Relaxed structures: BP

The amount of Ge in BP was varied, by putting it in place of one P atom in cells of 64, 32 and 16 atoms. In each cell the atoms and the lattice relaxed.

Ge substituting for P in BP (R-3m), 3.12% Ge, relaxed in PBE:
{"group": "R3m", "cell": {"a": 12.908, "c": 15.812}, "sites": [["B", "3a", 0, 0, 0.4435], ["B", "3a", 0, 0, 0.5562], ["B", "9b", 0.0002, 0.5001, 0.5562], ["B", "9b", 0.0839, 0.1679, 0.2237], ["B", "9b", 0.0873, 0.1745, 0.1124], ["B", "9b", 0.1666, 0.0833, 0.8882], ["B", "9b", 0.167, 0.3339, 0.7771], ["B", "9b", 0.1672, 0.0836, 0.7763], ["B", "18c", 0.0001, 0.2503, 0.5561], ["B", "18c", 0.0011, 0.2504, 0.4435], ["Ge", "3a", 0, 0, 0.0723], ["P", "3a", 0, 0, 0.9271], ["P", "9b", 0.0835, 0.1669, 0.5962], ["P", "9b", 0.0835, 0.167, 0.7369], ["P", "9b", 0.1667, 0.0834, 0.2628], ["P", "9b", 0.1668, 0.3335, 0.4034], ["P", "9b", 0.1668, 0.0834, 0.4035], ["P", "9b", 0.1668, 0.3337, 0.2634], ["P", "18c", 0.0009, 0.2512, 0.0708], ["P", "18c", 0.0838, 0.4171, 0.5964]]}

Ge substituting for P in BP (R-3m), 6.25% Ge, relaxed in PBE:
{"group": "R3m", "cell": {"a": 6.457, "c": 31.804}, "sites": [["B", "3a", 0, 0, 0.2218], ["B", "3a", 0, 0, 0.2779], ["B", "3a", 0, 0, 0.7222], ["B", "3a", 0, 0, 0.778], ["B", "9b", 0.0004, 0.5002, 0.2771], ["B", "9b", 0.0015, 0.5007, 0.2215], ["B", "9b", 0.168, 0.3359, 0.1118], ["B", "9b", 0.1738, 0.3475, 0.0569], ["Ge", "3a", 0, 0, 0.035], ["P", "3a", 0, 0, 0.466], ["P", "3a", 0, 0, 0.535], ["P", "3a", 0, 0, 0.9632], ["P", "9b", 0, 0.5, 0.535], ["P", "9b", 0.0003, 0.5001, 0.465], ["P", "9b", 0.001, 0.5005, 0.0351], ["P", "9b", 0.1668, 0.3336, 0.2979]]}

Ge substituting for P in BP (R-3m), 12.5% Ge, relaxed in PBE:
{"group": "R3m", "cell": {"a": 6.5, "c": 15.882}, "sites": [["B", "3a", 0, 0, 0.4439], ["B", "3a", 0, 0, 0.5563], ["B", "9b", 0.1672, 0.3344, 0.7775], ["B", "9b", 0.1727, 0.3454, 0.8891], ["Ge", "3a", 0, 0, 0.9276], ["P", "3a", 0, 0, 0.073], ["P", "9b", 0.0003, 0.5002, 0.0707], ["P", "9b", 0.0019, 0.501, 0.9292]]}
